Relaxed structures from a DFT study of Ca on Si's site in Si (Fd-3m)

They can include metastable forms and reference structures, such as a clean host or a free molecule. Learned potentials proposed many of the starting structures, and made any amorphous part.

A periodic cell (CaSi53), relaxed in r2SCAN:
54
Lattice="8.1665 -8.1665 0 8.1665 0 8.1665 0 -8.1665 8.1665" pbc="T T T"
Si 7.654 -6.252 1.9
Si 4.914 -3.558 1.972
Si 2.83 -1.255 2.803
Si 6.175 -7.416 3.328
Si 8.851 -10.204 3.449
Si 3.437 -4.758 3.385
Si 4.597 -0.762 4.557
Si 7.487 -8.779 4.724
Si 4.782 -6.132 4.727
Si 10.143 -5.995 4.738
Si 7.487 -3.367 4.714
Si 2.03 -3.449 4.77
Si 8.846 -12.966 6.121
Si 6.14 -10.167 6.093
Si 11.546 -10.22 6.116
Si 3.379 -7.394 6.134
Si 8.865 -7.444 6.092
Si 6.13 -4.736 6.077
Si 7.185 -0.698 7.221
Si 7.493 -11.562 7.432
Si 4.778 -8.783 7.444
Si 7.498 -6.081 7.44
Si 12.897 -6.092 7.407
Si 10.209 -8.825 7.451
Si 1.967 -6.125 7.519
Si 4.774 -3.399 7.454
Si 10.191 -3.311 7.489
Si 6.25 -13.06 8.768
Si 11.532 -12.901 8.764
Si 8.844 -10.193 8.804
Si 14.254 -10.17 8.8
Si 11.566 -7.452 8.803
Si 6.146 -7.445 8.819
Si 8.86 -4.729 8.821
Si 3.596 -10.288 8.856
Ca 1.166 -8.448 8.957
Si 4.793 -6.022 10.115
Si 7.512 -3.329 10.144
Si 10.213 -11.538 10.165
Si 7.496 -8.827 10.164
Si 12.938 -8.787 10.175
Si 10.22 -6.093 10.177
Si 11.516 -15.407 11.49
Si 8.793 -12.896 11.472
Si 14.3 -12.849 11.528
Si 6.137 -10.227 11.493
Si 11.552 -10.142 11.524
Si 8.844 -7.455 11.532
Si 12.924 -11.489 12.879
Si 10.219 -8.78 12.915
Si 7.467 -6.09 12.861
Si 14.138 -15.613 14.099
Si 11.561 -12.831 14.261
Si 8.816 -10.136 14.255

A periodic cell (CaSi127, charge +2), relaxed in r2SCAN:
128
Lattice="10.8887 -10.8887 0 10.8887 0 10.8887 0 -10.8887 10.8887" pbc="T T T"
Ca 11.04 -10.756 1.027
Si 7.459 -6.112 2.075
Si 4.777 -3.428 2.077
Si 9.92 -8.482 2.371
Si 2.42 -0.982 2.385
Si 6.105 -7.498 3.411
Si 3.391 -4.784 3.412
Si 11.562 -12.98 3.454
Si 8.798 -10.212 3.452
Si 10.213 -11.563 4.783
Si 7.431 -8.841 4.818
Si 12.932 -8.843 4.815
Si 4.751 -6.139 4.783
Si 10.183 -6.104 4.805
Si 2.049 -3.459 4.82
Si 7.48 -3.406 4.778
Si 4.783 -0.703 4.805
Si 8.841 -12.935 6.13
Si 14.28 -12.937 6.146
Si 11.566 -10.21 6.149
Si 3.389 -7.499 6.144
Si 8.839 -7.497 6.146
Si 6.116 -4.77 6.131
Si 11.549 -15.688 6.165
Si 6.091 -10.226 6.163
Si 10.203 -14.292 7.494
Si 7.486 -11.573 7.494
Si 12.921 -11.577 7.504
Si 4.734 -8.86 7.516
Si 10.201 -8.854 7.505
Si 15.645 -8.848 7.507
Si 2.027 -6.158 7.518
Si 7.463 -6.139 7.498
Si 12.926 -6.129 7.507
Si 4.747 -3.424 7.5
Si 10.182 -3.425 7.486
Si 7.457 -0.702 7.482
Si 11.599 -18.429 8.906
Si 8.843 -15.651 8.856
Si 14.276 -15.675 8.864
Si 6.126 -12.932 8.857
Si 11.562 -12.938 8.861
Si 16.989 -12.941 8.858
Si 3.352 -10.176 8.903
Si 8.839 -10.214 8.862
Si 14.282 -10.213 8.86
Si 6.102 -7.499 8.862
Si 11.563 -7.494 8.861
Si 8.833 -4.787 8.858
Si 9.764 -1.126 9.73
Si 10.232 -17.003 10.195
Si 7.488 -14.288 10.22
Si 12.925 -14.299 10.214
Si 10.205 -11.573 10.216
Si 15.633 -11.581 10.216
Si 4.774 -11.543 10.195
Si 7.478 -8.85 10.213
Si 12.922 -8.855 10.219
Si 18.345 -8.85 10.226
Si 4.718 -6.17 10.229
Si 10.195 -6.142 10.216
Si 15.643 -6.133 10.22
Si 7.405 -3.482 10.2
Si 12.927 -3.433 10.228
Si 1.913 -8.979 10.34
Si 8.82 -18.326 11.528
Si 3.452 -12.957 11.528
Si 14.226 -18.439 11.551
Si 6.121 -15.656 11.564
Si 16.956 -15.708 11.591
Si 11.563 -15.649 11.583
Si 19.646 -13.019 11.569
Si 8.846 -12.93 11.582
Si 14.279 -12.941 11.581
Si 6.128 -10.212 11.583
Si 11.561 -10.214 11.581
Si 16.988 -10.214 11.573
Si 8.836 -7.496 11.581
Si 14.281 -7.494 11.579
Si 11.562 -4.789 11.575
Si 12.952 -16.999 12.916
Si 10.207 -14.288 12.938
Si 15.645 -14.295 12.938
Si 7.49 -11.568 12.937
Si 12.923 -11.574 12.935
Si 18.354 -11.565 12.924
Si 10.201 -8.852 12.937
Si 15.636 -8.856 12.938
Si 4.778 -8.825 12.915
Si 7.481 -6.131 12.938
Si 12.921 -6.14 12.94
Si 10.211 -3.423 12.923
Si 14.354 -21.03 14.35
Si 17.016 -18.375 14.309
Si 11.634 -18.311 14.349
Si 19.725 -15.653 14.303
Si 8.848 -15.645 14.299
Si 14.29 -15.649 14.309
Si 6.132 -12.926 14.298
Si 11.565 -12.932 14.301
Si 17.012 -12.939 14.302
Si 8.844 -10.211 14.302
Si 14.279 -10.216 14.3
Si 11.56 -7.497 14.302
Si 15.654 -17.011 15.66
Si 12.922 -14.289 15.661
Si 18.371 -14.294 15.66
Si 10.205 -11.571 15.655
Si 15.648 -11.571 15.653
Si 7.486 -8.854 15.661
Si 12.926 -8.851 15.659
Si 10.204 -6.129 15.654
Si 17.006 -21.085 17.03
Si 14.302 -18.36 17.042
Si 19.731 -18.375 17.02
Si 11.578 -15.656 17.031
Si 17.011 -15.654 17.028
Si 8.847 -12.927 17.017
Si 14.291 -12.933 17.02
Si 11.562 -10.214 17.013
Si 18.378 -17.012 18.382
Si 15.653 -14.286 18.382
Si 12.952 -11.541 18.367
Si 10.234 -8.827 18.368
Si 19.698 -21.035 19.69
Si 17.009 -18.366 19.742
Si 14.3 -15.656 19.741
Si 11.635 -12.965 19.692

A periodic cell (CaSi53, charge +2), relaxed in r2SCAN:
54
Lattice="8.1665 -8.1665 0 8.1665 0 8.1665 0 -8.1665 8.1665" pbc="T T T"
Si 4.746 -3.441 2.067
Si 7.28 -6.079 2.161
Si 2.182 -1.077 2.411
Si 6.118 -7.605 3.416
Si 3.393 -4.85 3.381
Si 8.763 -10.379 3.541
Si 10.174 -6.171 4.745
Si 4.791 -6.144 4.747
Si 7.5 -3.398 4.735
Si 7.454 -8.92 4.821
Si 4.796 -0.716 4.752
Si 2.124 -3.575 4.894
Si 3.4 -7.54 6.035
Si 8.644 -12.995 6.131
Si 6.026 -10.252 6.138
Si 11.607 -10.219 6.135
Si 8.832 -7.531 6.115
Si 6.163 -4.771 6.098
Si 2.619 -5.447 6.73
Si 12.872 -6.171 7.445
Si 7.405 -11.576 7.507
Si 4.701 -8.857 7.506
Si 10.204 -8.878 7.461
Si 7.485 -6.152 7.46
Si 10.153 -3.443 7.465
Si 4.927 -3.296 7.473
Si 7.583 -0.56 7.536
Ca 9.782 -15.246 8.81
Si 6.052 -12.984 8.807
Si 11.689 -12.81 8.763
Si 3.359 -10.281 8.834
Si 8.826 -10.229 8.806
Si 6.119 -7.513 8.811
Si 11.555 -7.531 8.835
Si 8.827 -4.806 8.845
Si 14.421 -10.121 8.865
Si 10.198 -11.593 10.133
Si 4.732 -6.168 10.137
Si 7.475 -8.873 10.167
Si 12.913 -8.892 10.187
Si 10.189 -6.175 10.175
Si 7.47 -3.462 10.207
Si 8.87 -12.972 11.514
Si 14.223 -12.967 11.542
Si 11.546 -10.257 11.536
Si 6.135 -10.232 11.534
Si 8.822 -7.516 11.533
Si 11.58 -15.679 11.584
Si 12.875 -11.615 12.91
Si 10.175 -8.887 12.872
Si 7.409 -6.196 12.864
Si 14.293 -15.694 14.314
Si 11.517 -12.964 14.271
Si 8.838 -10.185 14.303

A periodic cell (CaSi127, charge -1, atomic moments summing to 0.4 μB), relaxed in r2SCAN:
128
Lattice="10.8887 -10.8887 0 10.8887 0 10.8887 0 -10.8887 10.8887" pbc="T T T"
Ca 11.578 -10.214 1.665
Si 7.492 -6.133 2.011
Si 4.753 -3.393 2.011
Si 9.665 -8.302 2.502
Si 2.599 -1.236 2.517
Si 11.545 -13.007 3.44
Si 8.77 -10.231 3.438
Si 6.136 -7.491 3.396
Si 3.398 -4.752 3.396
Si 10.215 -11.561 4.749
Si 12.923 -8.853 4.748
Si 4.765 -6.123 4.745
Si 7.484 -3.404 4.744
Si 7.448 -8.862 4.802
Si 10.223 -6.085 4.806
Si 2.026 -3.441 4.804
Si 4.802 -0.664 4.805
Si 8.845 -12.932 6.105
Si 14.288 -12.927 6.12
Si 11.569 -10.208 6.123
Si 3.405 -7.483 6.12
Si 8.849 -7.489 6.12
Si 6.124 -4.764 6.115
Si 11.571 -15.689 6.165
Si 6.088 -10.206 6.164
Si 10.207 -14.288 7.475
Si 7.488 -11.57 7.475
Si 12.931 -11.569 7.483
Si 4.731 -8.848 7.507
Si 10.207 -8.846 7.483
Si 15.649 -8.844 7.475
Si 2.04 -6.158 7.509
Si 7.487 -6.127 7.478
Si 12.931 -6.128 7.475
Si 4.761 -3.401 7.478
Si 10.207 -3.368 7.508
Si 7.52 -0.68 7.509
Si 14.295 -15.658 8.844
Si 8.845 -15.645 8.837
Si 6.13 -12.932 8.837
Si 11.567 -12.93 8.843
Si 17.019 -12.936 8.843
Si 8.846 -10.21 8.843
Si 14.292 -10.206 8.843
Si 6.117 -7.482 8.844
Si 11.57 -7.485 8.844
Si 8.841 -4.758 8.843
Si 11.614 -18.426 8.88
Si 3.352 -10.161 8.879
Si 10.24 -17.006 10.16
Si 7.482 -14.294 10.204
Si 12.932 -14.293 10.198
Si 10.208 -11.568 10.203
Si 15.655 -11.571 10.198
Si 4.77 -11.535 10.16
Si 18.367 -8.879 10.159
Si 7.483 -8.845 10.198
Si 12.929 -8.848 10.202
Si 4.77 -6.118 10.214
Si 10.205 -6.121 10.198
Si 15.655 -6.121 10.204
Si 7.478 -3.41 10.213
Si 12.897 -3.409 10.159
Si 1.951 -8.937 10.304
Si 10.299 -0.589 10.308
Si 14.27 -18.394 11.491
Si 8.805 -18.333 11.455
Si 3.441 -12.969 11.455
Si 19.755 -12.911 11.49
Si 6.122 -15.653 11.573
Si 17.013 -15.652 11.562
Si 11.565 -15.65 11.562
Si 8.845 -12.931 11.565
Si 14.292 -12.931 11.563
Si 6.126 -10.212 11.562
Si 11.568 -10.208 11.571
Si 17.011 -10.204 11.561
Si 8.846 -7.485 11.563
Si 14.291 -7.485 11.564
Si 11.573 -4.766 11.562
Si 12.953 -17.015 12.887
Si 10.205 -14.292 12.926
Si 15.654 -14.291 12.924
Si 7.485 -11.571 12.926
Si 12.932 -11.571 12.927
Si 18.378 -11.591 12.886
Si 4.762 -8.823 12.887
Si 10.205 -8.844 12.927
Si 15.652 -8.844 12.925
Si 7.485 -6.123 12.924
Si 12.932 -6.125 12.925
Si 10.185 -3.399 12.886
Si 14.37 -21.073 14.329
Si 17.014 -18.382 14.284
Si 11.592 -18.296 14.329
Si 8.85 -15.666 14.285
Si 14.283 -15.651 14.284
Si 19.744 -15.652 14.283
Si 6.11 -12.926 14.285
Si 11.566 -12.93 14.291
Si 17.014 -12.921 14.283
Si 8.846 -10.21 14.291
Si 14.291 -10.206 14.291
Si 11.571 -7.485 14.291
Si 15.654 -17.011 15.633
Si 18.373 -14.292 15.633
Si 12.928 -14.288 15.654
Si 10.21 -11.567 15.653
Si 15.65 -11.566 15.654
Si 7.488 -8.849 15.654
Si 12.928 -8.848 15.652
Si 10.21 -6.127 15.654
Si 14.293 -18.372 16.993
Si 19.745 -18.384 17.018
Si 17.013 -15.652 17.005
Si 8.843 -12.933 17.007
Si 14.281 -12.92 17.018
Si 11.569 -10.208 17.022
Si 17.05 -21.098 17.056
Si 11.566 -15.614 17.055
Si 18.376 -17.014 18.363
Si 15.651 -14.29 18.363
Si 12.925 -11.564 18.393
Si 10.213 -8.852 18.393
Si 17.006 -18.372 19.725
Si 14.293 -15.659 19.725
Si 19.787 -21.143 19.769
Si 11.522 -12.878 19.769

A periodic cell (CaSi53, charge -1, atomic moments summing to 0.4 μB), relaxed in r2SCAN:
54
Lattice="8.1665 -8.1665 0 8.1665 0 8.1665 0 -8.1665 8.1665" pbc="T T T"
Si 7.535 -6.163 1.968
Si 4.832 -3.47 2.016
Si 2.874 -1.464 2.902
Si 6.125 -7.424 3.374
Si 3.412 -4.745 3.42
Si 8.798 -10.213 3.466
Si 4.689 -0.686 4.715
Si 7.455 -8.786 4.753
Si 4.75 -6.122 4.766
Si 10.149 -6.058 4.751
Si 2.029 -3.403 4.791
Si 7.482 -3.37 4.76
Si 8.849 -12.925 6.147
Si 6.104 -10.168 6.122
Si 8.83 -7.45 6.131
Si 6.102 -4.729 6.121
Si 11.548 -10.191 6.16
Si 3.355 -7.401 6.16
Si 7.362 -0.631 7.424
Si 7.472 -11.546 7.462
Si 4.741 -8.793 7.474
Si 10.189 -8.819 7.494
Si 1.954 -6.108 7.53
Si 7.463 -6.088 7.484
Si 12.901 -6.096 7.455
Si 4.744 -3.382 7.503
Si 10.167 -3.36 7.479
Si 6.174 -12.982 8.814
Si 11.522 -12.906 8.792
Si 3.484 -10.273 8.835
Si 8.82 -10.185 8.848
Si 14.261 -10.168 8.814
Si 11.55 -7.448 8.847
Si 6.108 -7.458 8.859
Si 8.833 -4.735 8.861
Ca 1.241 -8.217 9.291
Si 10.197 -11.544 10.194
Si 7.467 -8.829 10.217
Si 12.919 -8.808 10.202
Si 4.73 -6.068 10.17
Si 10.198 -6.095 10.222
Si 7.463 -3.35 10.186
Si 8.802 -12.906 11.529
Si 11.538 -15.544 11.577
Si 14.267 -12.89 11.564
Si 6.107 -10.208 11.573
Si 11.532 -10.153 11.562
Si 8.819 -7.453 11.585
Si 12.9 -11.517 12.913
Si 7.452 -6.086 12.932
Si 10.191 -8.796 12.954
Si 14.216 -15.64 14.248
Si 11.538 -12.882 14.281
Si 8.797 -10.144 14.308

A periodic cell (CaSi53, charge -1, atomic moments summing to 0.4 μB), relaxed in r2SCAN:
54
Lattice="8.1665 -8.1665 0 8.1665 0 8.1665 0 -8.1665 8.1665" pbc="T T T"
Si 1.951 -0.63 1.956
Si 4.685 -3.448 2.073
Si 7.178 -6.073 2.307
Si 8.819 -10.15 3.356
Si 5.982 -7.582 3.529
Si 3.329 -4.807 3.454
Si 1.977 -3.358 4.725
Si 7.435 -8.906 4.78
Si 10.165 -6.187 4.757
Si 7.441 -3.42 4.791
Si 4.728 -0.684 4.764
Si 4.632 -6.164 4.877
Si 8.775 -12.868 6.058
Si 6.055 -10.261 6.149
Si 11.535 -10.226 6.128
Si 8.791 -7.525 6.137
Si 3.312 -7.591 6.193
Si 6.079 -4.796 6.157
Si 2.801 -5.344 6.683
Si 7.421 -11.609 7.515
Si 4.706 -8.92 7.529
Si 10.169 -8.875 7.487
Si 7.449 -6.155 7.499
Si 12.881 -6.185 7.471
Si 10.158 -3.429 7.484
Si 4.812 -3.327 7.499
Si 7.596 -0.559 7.535
Ca 9.199 -14.709 8.583
Si 14.355 -10.114 8.818
Si 6.036 -12.981 8.87
Si 11.653 -12.845 8.863
Si 3.321 -10.248 8.898
Si 8.797 -10.231 8.856
Si 6.077 -7.521 8.856
Si 11.521 -7.517 8.87
Si 8.799 -4.779 8.864
Si 10.155 -11.609 10.207
Si 7.434 -8.88 10.226
Si 12.891 -8.89 10.207
Si 4.722 -6.152 10.218
Si 10.158 -6.148 10.215
Si 7.452 -3.382 10.2
Si 11.512 -15.722 11.552
Si 8.79 -12.964 11.607
Si 14.262 -12.941 11.556
Si 11.52 -10.251 11.58
Si 6.069 -10.248 11.585
Si 8.802 -7.511 11.585
Si 12.878 -11.622 12.932
Si 10.146 -8.901 12.936
Si 7.428 -6.145 12.931
Si 14.274 -15.719 14.309
Si 11.509 -12.979 14.298
Si 8.768 -10.221 14.33

A periodic cell (CaSi53, charge +1, atomic moments summing to 0.4 μB), relaxed in r2SCAN:
54
Lattice="8.1665 -8.1665 0 8.1665 0 8.1665 0 -8.1665 8.1665" pbc="T T T"
Ca 7.782 -7.723 0.51
Si 2.071 -0.625 1.967
Si 4.795 -3.375 2.054
Si 7.426 -5.751 2.43
Si 8.889 -10.172 3.343
Si 6.161 -7.463 3.437
Si 3.427 -4.751 3.384
Si 7.558 -8.829 4.746
Si 2.035 -3.42 4.738
Si 4.66 -0.648 4.674
Si 4.763 -6.112 4.757
Si 10.259 -6.059 4.818
Si 7.391 -3.197 4.946
Si 6.213 -10.194 6.117
Si 11.561 -10.222 6.093
Si 8.893 -7.462 6.124
Si 8.907 -12.985 6.151
Si 3.436 -7.456 6.159
Si 6.112 -4.779 6.151
Si 6.967 -1.417 6.731
Si 7.574 -11.561 7.472
Si 4.841 -8.83 7.454
Si 10.247 -8.841 7.466
Si 13.052 -6.16 7.509
Si 7.522 -6.117 7.474
Si 4.645 -3.505 7.482
Si 10.349 -3.426 7.519
Si 1.971 -6.287 7.572
Si 14.235 -10.348 8.785
Si 3.48 -10.15 8.84
Si 6.158 -7.463 8.844
Si 11.614 -7.482 8.823
Si 8.899 -4.757 8.816
Si 11.475 -13.017 8.858
Si 6.204 -12.884 8.863
Si 8.893 -10.184 8.854
Si 13.017 -8.815 10.149
Si 10.255 -11.521 10.22
Si 7.522 -8.821 10.188
Si 4.786 -6.103 10.19
Si 10.257 -6.114 10.177
Si 7.534 -3.401 10.166
Si 11.505 -15.569 11.51
Si 14.34 -12.923 11.541
Si 11.685 -10.186 11.546
Si 8.898 -7.474 11.538
Si 6.121 -10.129 11.553
Si 8.943 -12.724 11.756
Si 13.028 -11.549 12.917
Si 10.328 -8.788 12.863
Si 7.542 -6.118 12.895
Si 14.274 -15.687 14.142
Si 11.717 -12.926 14.308
Si 9.122 -10.16 14.313

A periodic cell (CaSi127, charge +1, atomic moments summing to 0.4 μB), relaxed in r2SCAN:
128
Lattice="10.8887 -10.8887 0 10.8887 0 10.8887 0 -10.8887 10.8887" pbc="T T T"
Ca 10.664 -10.403 0.58
Si 7.448 -6.097 2.063
Si 4.758 -3.389 2.058
Si 2.087 -0.683 2.063
Si 9.93 -8.458 2.452
Si 11.578 -12.91 3.395
Si 6.106 -7.487 3.412
Si 3.392 -4.754 3.407
Si 8.8 -10.217 3.472
Si 10.219 -11.57 4.782
Si 12.954 -8.85 4.801
Si 7.436 -8.837 4.81
Si 4.75 -6.117 4.771
Si 10.192 -6.092 4.803
Si 2.028 -3.405 4.773
Si 7.48 -3.393 4.769
Si 4.74 -0.678 4.755
Si 11.558 -15.654 6.133
Si 8.847 -12.927 6.139
Si 14.277 -12.927 6.125
Si 11.566 -10.2 6.142
Si 3.397 -7.482 6.136
Si 8.84 -7.485 6.141
Si 6.119 -4.759 6.128
Si 6.098 -10.212 6.158
Si 7.423 -0.679 7.441
Si 10.21 -14.29 7.495
Si 7.486 -11.565 7.494
Si 12.925 -11.569 7.494
Si 4.752 -8.841 7.501
Si 10.203 -8.843 7.499
Si 15.649 -8.842 7.503
Si 2.025 -6.13 7.491
Si 7.475 -6.12 7.494
Si 12.926 -6.118 7.5
Si 4.746 -3.407 7.486
Si 10.207 -3.393 7.498
Si 16.994 -12.931 8.847
Si 11.612 -18.408 8.886
Si 8.852 -15.651 8.861
Si 14.279 -15.662 8.851
Si 6.129 -12.927 8.855
Si 11.563 -12.925 8.859
Si 3.392 -10.171 8.879
Si 8.841 -10.203 8.859
Si 14.281 -10.204 8.855
Si 6.114 -7.482 8.859
Si 11.566 -7.483 8.857
Si 8.845 -4.766 8.857
Si 9.65 -1.315 9.589
Si 10.239 -17.011 10.202
Si 7.488 -14.287 10.216
Si 12.928 -14.29 10.208
Si 4.768 -11.556 10.2
Si 10.203 -11.564 10.216
Si 15.635 -11.575 10.208
Si 18.374 -8.861 10.233
Si 7.479 -8.841 10.215
Si 12.922 -8.846 10.216
Si 4.73 -6.148 10.218
Si 10.203 -6.128 10.214
Si 15.658 -6.136 10.217
Si 7.419 -3.456 10.204
Si 12.963 -3.421 10.236
Si 1.997 -8.933 10.288
Si 14.258 -18.409 11.554
Si 8.829 -18.325 11.563
Si 16.964 -15.69 11.581
Si 6.105 -15.634 11.568
Si 11.565 -15.64 11.58
Si 19.656 -13.02 11.595
Si 3.413 -12.907 11.57
Si 8.843 -12.925 11.579
Si 14.279 -12.929 11.579
Si 6.12 -10.203 11.577
Si 11.562 -10.205 11.58
Si 16.986 -10.208 11.573
Si 8.841 -7.485 11.577
Si 14.282 -7.483 11.576
Si 11.567 -4.768 11.571
Si 12.956 -16.989 12.911
Si 10.205 -14.282 12.937
Si 15.648 -14.286 12.933
Si 7.483 -11.561 12.933
Si 12.922 -11.566 12.938
Si 18.354 -11.555 12.928
Si 4.765 -8.83 12.927
Si 10.203 -8.843 12.937
Si 15.635 -8.844 12.938
Si 7.479 -6.122 12.93
Si 12.925 -6.121 12.937
Si 10.219 -3.41 12.941
Si 14.29 -21.077 14.284
Si 17.015 -18.369 14.299
Si 19.728 -15.653 14.298
Si 8.845 -15.641 14.298
Si 14.297 -15.643 14.308
Si 6.122 -12.915 14.296
Si 11.566 -12.928 14.303
Si 17.018 -12.939 14.306
Si 8.842 -10.204 14.298
Si 14.283 -10.209 14.302
Si 11.566 -7.485 14.297
Si 11.66 -18.283 14.381
Si 15.658 -17.009 15.66
Si 12.926 -14.287 15.661
Si 18.383 -14.292 15.666
Si 10.203 -11.564 15.653
Si 15.655 -11.565 15.653
Si 7.481 -8.846 15.656
Si 12.929 -8.84 15.658
Si 10.205 -6.124 15.655
Si 16.967 -21.08 16.989
Si 14.301 -18.356 17.04
Si 19.732 -18.375 17.02
Si 17.014 -15.65 17.027
Si 11.57 -15.646 17.029
Si 8.844 -12.919 17.019
Si 14.298 -12.929 17.016
Si 11.566 -10.207 17.011
Si 18.386 -17.008 18.382
Si 15.657 -14.286 18.383
Si 12.965 -11.529 18.362
Si 10.233 -8.83 18.376
Si 19.68 -21.081 19.658
Si 17.03 -18.373 19.743
Si 14.308 -15.661 19.743
Si 11.677 -12.964 19.7

A periodic cell (CaSi53, charge +1, atomic moments summing to 0.4 μB), relaxed in r2SCAN:
54
Lattice="8.1665 -8.1665 0 8.1665 0 8.1665 0 -8.1665 8.1665" pbc="T T T"
Ca 8.821 -7.492 1.752
Si 4.739 -3.407 2.082
Si 6.945 -5.616 2.353
Si 2.537 -1.213 2.352
Si 8.832 -10.31 3.409
Si 6.008 -7.482 3.405
Si 3.355 -4.795 3.405
Si 7.494 -8.821 4.682
Si 10.148 -6.172 4.671
Si 4.684 -6.13 4.813
Si 2.02 -3.468 4.817
Si 7.454 -3.354 4.806
Si 4.798 -0.69 4.808
Si 6.112 -10.206 6.023
Si 8.823 -13.008 6.149
Si 11.563 -10.226 6.12
Si 3.309 -7.494 6.145
Si 8.824 -7.494 6.091
Si 6.089 -4.756 6.12
Si 7.488 -11.533 7.403
Si 10.188 -8.853 7.442
Si 4.784 -8.828 7.399
Si 12.862 -6.154 7.402
Si 7.463 -6.13 7.441
Si 10.158 -3.459 7.397
Si 1.873 -6.28 7.536
Si 4.746 -3.405 7.5
Si 7.595 -0.556 7.519
Si 11.488 -12.996 8.741
Si 6.025 -12.859 8.673
Si 3.455 -10.293 8.663
Si 8.818 -10.2 8.809
Si 14.327 -10.157 8.758
Si 6.117 -7.501 8.809
Si 11.532 -7.486 8.813
Si 8.83 -4.786 8.813
Si 10.194 -11.578 10.121
Si 12.911 -8.856 10.132
Si 4.74 -6.124 10.121
Si 7.46 -3.406 10.131
Si 7.473 -8.844 10.175
Si 10.177 -6.14 10.18
Si 14.271 -12.941 11.505
Si 11.544 -10.214 11.505
Si 11.642 -15.672 11.559
Si 8.817 -12.842 11.561
Si 6.128 -10.186 11.566
Si 8.824 -7.494 11.553
Si 12.907 -11.578 12.844
Si 10.198 -8.862 12.883
Si 7.456 -6.119 12.883
Si 11.53 -12.955 14.182
Si 14.335 -15.649 14.307
Si 8.832 -10.149 14.305

A periodic cell (CaSi127, charge +1, atomic moments summing to 0.4 μB), relaxed in r2SCAN:
128
Lattice="10.8887 -10.8887 0 10.8887 0 10.8887 0 -10.8887 10.8887" pbc="T T T"
Ca 11.565 -10.217 1.728
Si 7.471 -6.11 2.073
Si 4.779 -3.417 2.074
Si 9.696 -8.34 2.405
Si 2.554 -1.196 2.408
Si 6.114 -7.495 3.422
Si 3.394 -4.775 3.421
Si 11.579 -13.017 3.453
Si 8.761 -10.198 3.452
Si 12.906 -8.873 4.745
Si 10.231 -11.546 4.75
Si 7.437 -8.836 4.84
Si 4.761 -6.128 4.781
Si 10.196 -6.077 4.838
Si 2.054 -3.453 4.841
Si 7.491 -3.398 4.78
Si 4.813 -0.693 4.839
Si 8.849 -12.929 6.096
Si 11.569 -10.209 6.142
Si 3.396 -7.494 6.14
Si 6.126 -4.763 6.137
Si 11.558 -15.69 6.173
Si 14.298 -12.936 6.162
Si 6.088 -10.219 6.172
Si 8.841 -7.481 6.162
Si 10.207 -14.277 7.478
Si 7.501 -11.571 7.477
Si 12.931 -11.569 7.502
Si 4.736 -8.85 7.519
Si 10.209 -8.848 7.501
Si 15.637 -8.845 7.477
Si 2.04 -6.154 7.52
Si 7.478 -6.116 7.514
Si 12.932 -6.142 7.476
Si 4.774 -3.412 7.514
Si 10.21 -3.374 7.518
Si 7.515 -0.679 7.519
Si 8.838 -15.636 8.832
Si 6.141 -12.941 8.832
Si 11.576 -18.417 8.872
Si 14.292 -15.668 8.865
Si 11.566 -12.931 8.856
Si 17.029 -12.93 8.866
Si 3.362 -10.201 8.871
Si 8.847 -10.213 8.855
Si 14.292 -10.205 8.856
Si 6.11 -7.486 8.864
Si 11.572 -7.486 8.856
Si 8.848 -4.749 8.866
Si 10.232 -16.981 10.169
Si 7.487 -14.29 10.214
Si 12.933 -14.292 10.209
Si 10.209 -11.569 10.213
Si 15.654 -11.57 10.21
Si 4.797 -11.545 10.169
Si 1.928 -8.962 10.248
Si 18.341 -8.867 10.17
Si 7.486 -8.845 10.208
Si 12.929 -8.848 10.213
Si 4.749 -6.141 10.235
Si 10.207 -6.124 10.21
Si 15.651 -6.126 10.213
Si 7.502 -3.387 10.235
Si 12.911 -3.437 10.169
Si 10.304 -0.585 10.229
Si 8.765 -18.291 11.445
Si 3.486 -13.012 11.444
Si 14.234 -18.433 11.527
Si 19.79 -12.876 11.535
Si 6.124 -15.653 11.576
Si 17.014 -15.653 11.569
Si 11.563 -15.642 11.572
Si 8.848 -12.93 11.575
Si 14.291 -12.93 11.572
Si 6.137 -10.215 11.572
Si 11.569 -10.209 11.576
Si 17.003 -10.201 11.573
Si 8.848 -7.487 11.572
Si 14.291 -7.487 11.575
Si 11.576 -4.774 11.573
Si 12.933 -17.016 12.9
Si 10.209 -14.284 12.936
Si 15.654 -14.292 12.925
Si 7.494 -11.569 12.936
Si 12.932 -11.57 12.93
Si 18.376 -11.57 12.904
Si 4.762 -8.845 12.9
Si 10.208 -8.846 12.93
Si 15.646 -8.847 12.936
Si 7.486 -6.124 12.925
Si 12.931 -6.132 12.936
Si 10.208 -3.402 12.904
Si 14.377 -21.109 14.335
Si 17.011 -18.383 14.283
Si 11.559 -18.291 14.334
Si 14.284 -15.656 14.283
Si 19.743 -15.651 14.285
Si 8.857 -15.641 14.309
Si 6.137 -12.921 14.31
Si 11.57 -12.926 14.297
Si 17.016 -12.924 14.285
Si 8.852 -10.207 14.297
Si 14.287 -10.209 14.298
Si 11.569 -7.49 14.298
Si 15.654 -17.013 15.632
Si 12.929 -14.293 15.649
Si 18.373 -14.294 15.633
Si 7.485 -8.849 15.65
Si 10.212 -11.566 15.657
Si 15.654 -11.567 15.65
Si 12.929 -8.849 15.657
Si 10.21 -6.124 15.65
Si 14.288 -18.379 16.981
Si 19.734 -18.373 17.005
Si 17.013 -15.654 17.006
Si 8.857 -12.921 17.027
Si 14.293 -12.932 17.005
Si 11.57 -10.208 17.02
Si 17.05 -21.085 17.06
Si 11.581 -15.618 17.059
Si 18.374 -17.013 18.363
Si 15.653 -14.292 18.362
Si 12.94 -11.572 18.367
Si 10.206 -8.838 18.367
Si 16.996 -18.364 19.719
Si 14.301 -15.672 19.718
Si 19.775 -21.094 19.755
Si 11.573 -12.891 19.754
